Computed properties of Cd2Zn3SeSTe3 (Cm)

This crystal was derived from Cd2Zn3S2Te3 (R3m; itself made from ZnTe by substitution) by replacing 50% of the S by Se in an ordered pattern.

We optimised the atoms and lattice with plane-wave r2SCAN in VASP, keeping the symmetry. We then ran the hybrid HSE06 (VASP) on the result. For comparison we relaxed it with PBEsol (VASP).

Computing times, on virtual CPUs of a shared Intel Xeon server
Method | k-points | One run
r2SCAN (VASP) | 5×3×5 | not given
r2SCAN (GPAW) | 5×3×5 | 53 min on 8 CPUs
PBEsol (VASP) | 5×3×5 | not given
HSE06 (VASP) | 3×2×3 | not given
One run is the wall time to compute the 20-atom cell from scratch, at fixed geometry with those k-points, plus any analysis of its bands, orbitals and charges, which differs between methods.

Spin-orbit coupling is left out of the properties listed below, though the crystal holds Te. The formation energy's elemental references include the S8 molecule.

The crystal is monoclinic (Cm). Its primitive cell in POSCAR format:
Cd2Zn3SeSTe3
1.0
-4.2885 0 0
0 7.4176 0.0052
2.1442 -1.2485 -17.5827
S Se Zn Cd Te
2 2 6 4 6
Direct
0.3229 0.7744 0.6457
0.2241 0.0742 0.4482
0.8225 0.2724 0.645
0.7246 0.5763 0.4493
0.3402 0.4566 0.6803
0.841 0.9364 0.6819
0.1579 0.0533 0.3157
0.6552 0.5549 0.3104
0.0557 0.3486 0.1115
0.5559 0.8539 0.1118
0.4492 0.1504 0.8984
0.9513 0.6479 0.9026
0.2499 0.7587 0.4999
0.7472 0.2411 0.4943
0.4154 0.4741 0.8307
0.9156 0.9678 0.8311
0.1306 0.376 0.2613
0.6309 0.881 0.2618
0.0308 0.6759 0.0616
0.5292 0.176 0.0583

At 0 K, the machine-learned potential PET-MAD-S 1.6+D3(BJ) finds no imaginary vibration at the zone centre.

Method | Band gap (eV) | Formation energy (eV/atom) | Volume per atom (Å³) | Harmonic-mean electron mass (m_e)
r2SCAN | 0.58 | −0.621 | 27.96 | 0.121
HSE06 | 1.03 | n/a | n/a | n/a
PBEsol | 0.12 | −0.450 | 27.33 | n/a

In r2SCAN the gap is direct in this ordered cell; the valence edge is mainly Te p.